Relaxed structures: La2Au4Ag3

Films of La2Au4Ag3 with (001) faces were cut to different thicknesses. Each has the bulk's composition, and bare surfaces. Indices refer to the conventional cell of the ordered crystal (Fmmm). The in-plane lattice was held at the bulk's, and all atoms relaxed.

La2Au4Ag3 (Fmmm), relaxed in PBEsol:
{"group": "Fmmm", "cell": {"a": 5.472, "b": 9.415, "c": 14.454}, "sites": [["Ag", "4a", 0, 0, 0], ["Ag", "8e", 0.25, 0.25, 0], ["Au", "16m", 0, 0.1636, 0.1701], ["La", "8i", 0, 0, 0.3559]]}

The (001) surface of La2Au4Ag3 (Fmmm), 7.2 Å film, relaxed in r2SCAN:
9
Lattice="5.4997 0.0076 0 -2.7158 4.7824 0 0 0 17.9172" pbc="T T F"
Au 2.756 1.602 6.521
Au 0.028 3.188 6.521
La 0 0 6.686
Ag 2.75 0.004 8.959
Ag -1.358 2.391 8.959
Ag 1.392 2.395 8.959
La 0 0 11.231
Au 2.756 1.602 11.396
Au 0.028 3.188 11.396

The (001) surface of La2Au4Ag3 (Fmmm), 7.2 Å film, relaxed in PBEsol:
9
Lattice="5.4451 0 0 -2.6954 4.7312 0 0 0 17.9172" pbc="T T F"
Au 2.728 1.579 6.557
Au 0.022 3.152 6.557
La 0 0 6.744
Ag 2.723 0 8.959
Ag -1.348 2.366 8.959
Ag 1.375 2.366 8.959
La 0 0 11.174
Au 2.728 1.579 11.36
Au 0.022 3.152 11.36

The (001) surface of La2Au4Ag3 (Fmmm), 14.5 Å film, relaxed in r2SCAN:
18
Lattice="5.4997 0.0076 0 -2.7158 4.7824 0 0 0 25.1443" pbc="T T F"
La 0 0 6.528
Au 2.744 1.609 6.467
Au 0.04 3.181 6.467
Ag 2.75 0.004 8.882
Ag -1.358 2.391 8.882
Ag 1.392 2.395 8.957
La 0 0 10.988
Au 2.731 1.617 11.416
Au 0.053 3.173 11.416
Au 4.161 0.786 13.728
Au -1.377 4.004 13.728
La 1.392 2.395 14.156
Ag 0 0 16.187
Ag 2.75 0.004 16.262
Ag -1.358 2.391 16.262
La 1.392 2.395 18.616
Au 4.148 0.793 18.678
Au -1.364 3.997 18.678

The (001) surface of La2Au4Ag3 (Fmmm), 14.5 Å film, relaxed in PBEsol:
18
Lattice="5.4451 0 0 -2.6954 4.7312 0 0 0 25.1443" pbc="T T F"
Au 2.716 1.586 6.575
Au 0.034 3.145 6.575
La 0 0 6.659
Ag 2.723 0 8.954
Ag -1.348 2.366 8.954
Ag 1.375 2.366 9.026
La 0 0 10.994
Au 2.703 1.594 11.446
Au 0.047 3.138 11.446
Au 4.117 0.772 13.699
Au -1.367 3.959 13.699
La 1.375 2.366 14.15
Ag 0 0 16.118
Ag 2.723 0 16.19
Ag -1.348 2.366 16.19
La 1.375 2.366 18.485
Au 4.104 0.779 18.569
Au -1.354 3.952 18.569

The (001) surface of La2Au4Ag3 (Fmmm), 21.7 Å film, relaxed in r2SCAN:
27
Lattice="5.4997 0.0076 0 -2.7158 4.7824 0 0 0 32.3714" pbc="T T F"
La 0 0 6.445
Au 2.73 1.618 6.397
Au 0.054 3.172 6.397
Ag 2.75 0.004 8.801
Ag -1.358 2.391 8.801
Ag 1.392 2.395 8.916
La 0 0 10.926
Au 2.744 1.609 11.343
Au 0.04 3.181 11.343
Au 4.161 0.786 13.693
Au -1.377 4.004 13.693
La 1.392 2.395 14.041
Ag 0 0 16.186
Ag 2.75 0.004 16.186
Ag -1.358 2.391 16.186
La 1.392 2.395 18.33
Au 4.161 0.786 18.679
Au -1.377 4.004 18.679
Au 2.744 1.609 21.028
Au 0.04 3.181 21.028
La 0 0 21.446
Ag 1.392 2.395 23.455
Ag 2.75 0.004 23.57
Ag -1.358 2.391 23.57
La 0 0 25.926
Au 2.73 1.618 25.974
Au 0.054 3.172 25.974

The (001) surface of La2Au4Ag3 (Fmmm), 21.7 Å film, relaxed in PBEsol:
27
Lattice="5.4451 0 0 -2.6954 4.7312 0 0 0 32.3714" pbc="T T F"
Au 2.701 1.595 6.575
Au 0.049 3.136 6.575
La 0 0 6.652
Ag 2.723 0 8.946
Ag -1.348 2.366 8.946
Ag 1.375 2.366 9.056
La 0 0 11.002
Au 2.714 1.587 11.449
Au 0.036 3.144 11.449
Au 4.12 0.77 13.73
Au -1.37 3.961 13.73
La 1.375 2.366 14.115
Ag 0 0 16.186
Ag 2.723 0 16.186
Ag -1.348 2.366 16.186
La 1.375 2.366 18.256
Au 4.12 0.77 18.641
Au -1.37 3.961 18.641
Au 2.714 1.587 20.922
Au 0.036 3.144 20.922
La 0 0 21.37
Ag 1.375 2.366 23.315
Ag 2.723 0 23.425
Ag -1.348 2.366 23.425
La 0 0 25.719
Au 2.701 1.595 25.797
Au 0.049 3.136 25.797
